Relaxed structures: InGaSe2

The amount of P in InGaSe2 was varied, by putting it in place of one Se atom (site 3 of 4) in cells of 32 and 8 atoms. In each cell the atoms and the lattice relaxed.

P substituting for Se (site 3 of 4) in InGaSe2 (P3m1), 6.25% P, spin-polarized, relaxed in PBE+D3(BJ) (VASP):
{"group": "P3m1", "cell": {"a": 7.811, "c": 15.911}, "sites": [["Ga", "1a", 0, 0, 0.0847], ["Ga", "1b", "1/3", "2/3", 0.5867], ["Ga", "3d", 0.0011, 0.5005, 0.0838], ["Ga", "3d", 0.3129, 0.1565, 0.5914], ["In", "1a", 0, 0, 0.9199], ["In", "1b", "1/3", "2/3", 0.422], ["In", "3d", 0.002, 0.501, 0.9188], ["In", "3d", 0.3327, 0.1664, 0.426], ["P", "1a", 0, 0, 0.6577], ["Se", "1a", 0, 0, 0.3392], ["Se", "1c", "2/3", "1/3", 0.1531], ["Se", "1c", "2/3", "1/3", 0.8354], ["Se", "3d", 0.1657, 0.3314, 0.8337], ["Se", "3d", 0.1669, 0.3337, 0.1546], ["Se", "3d", 0.5005, 0.0009, 0.6531], ["Se", "3d", 0.5013, 0.0026, 0.3391]]}

P substituting for Se (site 3 of 4) in InGaSe2 (P3m1), 25% P, spin-polarized, relaxed in PBE+D3(BJ) (VASP):
8
Lattice="3.9082 0 0 -1.9541 3.3846 0 0 0 15.5255" pbc="T T T"
Ga 0 2.256 1.252
Se 1.954 1.128 2.374
Se 0 2.256 5.366
In 0 0 6.73
Ga 0 0 9.42
P 0 2.256 10.027
Se 1.954 1.128 12.782
In 0 2.256 14.151
